Relaxed structures: PtNi4Cu4

Films of PtNi4Cu4 with (100) faces were cut to different thicknesses. Each has the bulk's composition, and bare surfaces. Indices refer to the conventional cell of the ordered crystal (I4/mmm). The in-plane lattice was held at the bulk's, and all atoms relaxed.

PtNi4Cu4 (I4/mmm), relaxed in r2SCAN:
{"group": "I4/mmm", "cell": {"a": 7.616, "c": 3.543}, "sites": [["Cu", "8i", 0, 0.3358, 0], ["Ni", "8h", 0.1705, 0.1705, 0.5], ["Pt", "2a", 0, 0, 0]]}

The (100) surface of PtNi4Cu4 (I4/mmm), 3.8 Å film, spin-polarized, relaxed in PBEsol:
9
Lattice="3.5387 0 0 0 7.5821 0 0 0 15.5802" pbc="T T F"
Cu 0 0 6.574
Ni 0 2.489 6.631
Ni 0 5.093 6.631
Cu 1.769 1.22 7.79
Pt 1.769 3.791 7.79
Cu 1.769 6.362 7.79
Ni 0 2.489 8.95
Ni 0 5.093 8.95
Cu 0 0 9.006

The (100) surface of PtNi4Cu4 (I4/mmm), 3.8 Å film, spin-polarized, relaxed in r2SCAN:
9
Lattice="3.543 0 0 0 7.6158 0 0 0 15.5802" pbc="T T F"
Cu 0 0 6.563
Ni 0 2.493 6.627
Ni 0 5.122 6.627
Cu 1.772 1.216 7.79
Pt 1.772 3.808 7.79
Cu 1.772 6.4 7.79
Cu 0 0 9.018
Ni 0 2.493 8.954
Ni 0 5.122 8.954

The (100) surface of PtNi4Cu4 (I4/mmm), 7.6 Å film, spin-polarized, relaxed in PBEsol:
18
Lattice="3.5387 0 0 0 7.5821 0 0 0 19.3713" pbc="T T F"
Cu 0 0 6.621
Ni 0 2.471 6.627
Ni 0 5.111 6.627
Pt 1.769 3.791 7.697
Cu 1.769 1.232 7.798
Cu 1.769 6.35 7.798
Cu 0 0 9.082
Ni 0 2.51 9.052
Ni 0 5.072 9.052
Ni 1.769 1.281 10.319
Cu 1.769 3.791 10.289
Ni 1.769 6.301 10.319
Cu 0 2.559 11.573
Cu 0 5.023 11.573
Pt 0 0 11.674
Ni 1.769 1.32 12.745
Ni 1.769 6.262 12.745
Cu 1.769 3.791 12.75

The (100) surface of PtNi4Cu4 (I4/mmm), 7.6 Å film, spin-polarized, relaxed in r2SCAN (doubtful):
18
Lattice="3.543 0 0 0 7.6158 0 0 0 19.3713" pbc="T T F"
Cu 0 0 6.622
Ni 0 2.453 6.614
Ni 0 5.163 6.614
Pt 1.772 3.808 7.654
Cu 1.772 1.23 7.798
Cu 1.772 6.386 7.798
Ni 0 2.514 9.029
Ni 0 5.102 9.029
Cu 0 0 9.106
Ni 1.772 1.294 10.343
Cu 1.772 3.808 10.265
Ni 1.772 6.322 10.343
Cu 0 2.578 11.573
Cu 0 5.038 11.573
Pt 0 0 11.717
Cu 1.772 3.808 12.749
Ni 1.772 1.355 12.758
Ni 1.772 6.261 12.758

The (100) surface of PtNi4Cu4 (I4/mmm), 11.4 Å film, relaxed in PBEsol:
27
Lattice="3.5387 0 0 0 7.5821 0 0 0 23.1623" pbc="T T F"
Cu 0 0 6.601
Ni 0 2.478 6.64
Ni 0 5.104 6.64
Pt 1.769 3.791 7.725
Cu 1.769 1.236 7.778
Cu 1.769 6.346 7.778
Cu 0 0 9.049
Ni 0 2.508 9.083
Ni 0 5.074 9.083
Ni 1.769 1.292 10.294
Cu 1.769 3.791 10.325
Ni 1.769 6.29 10.294
Pt 0 0 11.581
Cu 0 2.549 11.581
Cu 0 5.033 11.581
Cu 1.769 3.791 12.837
Ni 1.769 1.292 12.868
Ni 1.769 6.29 12.868
Cu 0 0 14.114
Ni 0 2.508 14.079
Ni 0 5.074 14.079
Cu 1.769 1.236 15.384
Pt 1.769 3.791 15.437
Cu 1.769 6.346 15.384
Ni 0 2.478 16.522
Ni 0 5.104 16.522
Cu 0 0 16.561

The (100) surface of PtNi4Cu4 (I4/mmm), 11.4 Å film, relaxed in r2SCAN:
27
Lattice="3.543 0 0 0 7.6158 0 0 0 23.1623" pbc="T T F"
Cu 0 0 6.585
Ni 0 2.482 6.622
Ni 0 5.133 6.622
Pt 1.772 3.808 7.706
Cu 1.772 1.24 7.763
Cu 1.772 6.376 7.763
Cu 0 0 9.039
Ni 0 2.516 9.074
Ni 0 5.1 9.074
Ni 1.772 1.301 10.286
Cu 1.772 3.808 10.32
Ni 1.772 6.314 10.286
Pt 0 0 11.581
Cu 0 2.561 11.581
Cu 0 5.055 11.581
Cu 1.772 3.808 12.842
Ni 1.772 1.301 12.876
Ni 1.772 6.314 12.876
Cu 0 0 14.124
Ni 0 2.516 14.088
Ni 0 5.1 14.088
Cu 1.772 1.24 15.399
Cu 1.772 6.376 15.399
Pt 1.772 3.808 15.457
Ni 0 2.482 16.54
Ni 0 5.133 16.54
Cu 0 0 16.577

The (100) surface of PtNi4Cu4 (I4/mmm), 15.2 Å film, spin-polarized, relaxed in PBEsol:
36
Lattice="3.5387 0 0 0 7.5821 0 0 0 26.9533" pbc="T T F"
Cu 0 0 6.597
Ni 0 2.479 6.633
Ni 0 5.103 6.633
Pt 1.769 3.791 7.716
Cu 1.769 1.233 7.777
Cu 1.769 6.349 7.777
Cu 0 0 9.053
Ni 0 2.509 9.067
Ni 0 5.073 9.067
Ni 1.769 1.29 10.3
Cu 1.769 3.791 10.316
Ni 1.769 6.292 10.3
Pt 0 0 11.592
Cu 0 2.546 11.57
Cu 0 5.036 11.57
Cu 1.769 3.791 12.816
Ni 1.769 1.291 12.881
Ni 1.769 6.291 12.881
Cu 0 0 14.138
Ni 0 2.5 14.073
Ni 0 5.082 14.073
Cu 1.769 1.245 15.383
Pt 1.769 3.791 15.361
Cu 1.769 6.337 15.383
Cu 0 0 16.637
Ni 0 2.501 16.654
Ni 0 5.081 16.654
Ni 1.769 1.282 17.886
Cu 1.769 3.791 17.901
Ni 1.769 6.3 17.886
Pt 0 0 19.237
Cu 0 2.558 19.176
Cu 0 5.024 19.176
Ni 1.769 1.312 20.32
Ni 1.769 6.27 20.32
Cu 1.769 3.791 20.356

The (100) surface of PtNi4Cu4 (I4/mmm), 15.2 Å film, spin-polarized, relaxed in r2SCAN (doubtful):
36
Lattice="3.543 0 0 0 7.6158 0 0 0 26.9533" pbc="T T F"
Cu 0 0 6.568
Ni 0 2.456 6.599
Ni 0 5.16 6.599
Pt 1.772 3.808 7.644
Cu 1.772 1.23 7.758
Cu 1.772 6.386 7.758
Cu 0 0 9.042
Ni 0 2.517 9.018
Ni 0 5.098 9.018
Ni 1.772 1.302 10.284
Cu 1.772 3.808 10.278
Ni 1.772 6.314 10.284
Pt 0 0 11.585
Cu 0 2.558 11.552
Cu 0 5.058 11.552
Cu 1.772 3.808 12.802
Ni 1.772 1.294 12.887
Ni 1.772 6.321 12.887
Ni 0 2.513 14.066
Ni 0 5.102 14.066
Cu 0 0 14.152
Cu 1.772 1.25 15.401
Pt 1.772 3.808 15.368
Cu 1.772 6.366 15.401
Cu 0 0 16.675
Ni 0 2.506 16.67
Ni 0 5.11 16.67
Ni 1.772 1.29 17.935
Cu 1.772 3.808 17.911
Ni 1.772 6.325 17.935
Cu 0 2.578 19.196
Cu 0 5.038 19.196
Pt 0 0 19.309
Ni 1.772 1.352 20.354
Cu 1.772 3.808 20.385
Ni 1.772 6.264 20.354
